Relaxed structures: In2Al5PAs6

One point defect at a time was put into In2Al5PAs6: P-on-Al antisite (site 1 of 5); As vacancy (site 2 of 6); As vacancy (site 4 of 6). The perfect cell has 28 atoms. Its lattice was held, and the atoms relaxed.

In2Al5PAs6 (P1), relaxed in PBE (VASP):
28
Lattice="6.8148 2.0574 0 0 8.2297 0 -1.2416 -4.1149 12.3142" pbc="T T T"
As 4.235 2.057 0.283
As 4.235 6.172 0.283
In 3.668 4.115 1.816
In 3.668 8.229 1.816
As 1.095 0 2.434
As 1.095 4.115 2.434
Al 0.589 2.058 3.732
Al 0.589 6.173 3.732
As 4.948 4.115 4.146
As 4.948 8.23 4.146
Al 4.251 2.057 5.362
Al 4.251 6.172 5.362
P 1.865 2.058 5.775
P 1.865 6.172 5.775
Al 1.28 0 6.961
Al 1.28 4.115 6.961
As 5.627 2.058 7.439
As 5.627 6.173 7.439
Al 5.008 0 8.709
Al 5.008 4.115 8.709
As 2.546 0 9.116
As 2.546 4.115 9.116
Al 1.906 -2.058 10.385
Al 1.906 2.057 10.385
As -0.515 -2.058 10.815
As -0.515 2.057 10.815
In -1.208 -0.001 12.304
In -1.208 4.114 12.304

A neutral P-on-Al antisite (site 1 of 5) in In2Al5PAs6 (P1), 28-atom cell, relaxed in PBE (VASP):
28
Lattice="6.8148 2.0574 0 0 8.2297 0 -1.2416 -4.1149 12.3142" pbc="T T T"
In 0.04 4.121 0
As 4.186 2.034 0.315
As 4.238 6.157 0.283
In 3.665 4.12 1.841
In 3.648 8.19 1.85
As 1.066 -0.008 2.431
As 1.091 4.126 2.435
Al 0.587 2.064 3.714
Al 0.579 6.172 3.746
As 4.958 4.121 4.16
As 4.945 8.225 4.172
Al 4.258 2.064 5.368
Al 4.25 6.17 5.381
P 1.872 2.074 5.739
P 1.867 6.175 5.779
Al 1.305 0.028 6.932
Al 1.274 4.111 6.944
As 5.66 2.073 7.428
As 5.63 6.172 7.452
Al 5.041 0.022 8.69
Al 5.005 4.109 8.705
As 2.587 0.102 9.06
As 2.543 4.055 9.087
P 1.905 -2.054 10.39
Al 1.905 2.058 10.388
As -0.513 -2.078 10.837
As -0.519 2.046 10.806
In 5.573 6.135 12.306

A neutral As vacancy (site 2 of 6) in In2Al5PAs6 (P1), 28-atom cell, spin-polarized, relaxed in PBE (VASP):
27
Lattice="6.8148 2.0574 0 0 8.2297 0 -1.2416 -4.1149 12.3142" pbc="T T T"
As 4.316 6.205 0.315
In 3.719 8.398 1.702
In 3.657 4.072 1.8
As 1.146 -0.032 2.417
As 1.088 4.028 2.493
Al 0.594 6.139 3.727
Al 0.579 1.938 3.828
As 4.935 8.207 4.101
As 4.913 4.014 4.17
Al 4.233 6.117 5.331
Al 4.18 1.952 5.429
P 1.848 6.075 5.788
P 1.798 1.845 5.944
Al 1.256 4.007 6.946
Al 1.176 -0.279 7.235
As 5.601 6.121 7.427
As 5.454 1.836 7.574
Al 5.021 4.036 8.652
Al 4.807 -0.232 8.956
As 2.577 4.305 9.051
Al 2.219 -1.475 9.781
As -0.25 -2.019 10.713
Al 1.775 2.678 10.681
As -0.549 2.075 10.819
In -1.178 -3.973 12.286
As 2.983 -1.892 12.303
In -1.097 -0.078 12.285

A neutral As vacancy (site 4 of 6) in In2Al5PAs6 (P1), 28-atom cell, spin-polarized, relaxed in PBE (VASP):
27
Lattice="6.8148 2.0574 0 0 8.2297 0 -1.2416 -4.1149 12.3142" pbc="T T T"
As 4.215 1.787 0.488
As 4.131 6.452 0.473
In 3.709 4.115 1.586
As 1.187 0.045 2.394
As 1.093 4.08 2.364
In 3.956 8.247 2.838
Al 1.012 6.183 3.589
Al 0.551 2.044 3.736
As 4.899 4.113 3.988
Al 4.188 2.051 5.145
Al 4.211 6.181 5.142
P 1.841 2.043 5.771
P 1.864 6.176 5.799
Al 1.256 0.007 7.004
Al 1.253 4.098 6.958
As 5.564 2.009 7.285
As 5.567 6.218 7.28
Al 4.964 4.115 8.572
Al 4.979 -0.003 8.673
As 2.52 4.117 9.113
As 2.53 -0.009 9.205
Al 1.932 -2.103 10.513
Al 1.917 2.095 10.482
As -0.541 2.049 10.711
As -0.538 -2.046 10.804
In 5.456 2.089 12.246
In 5.554 6.146 12.249
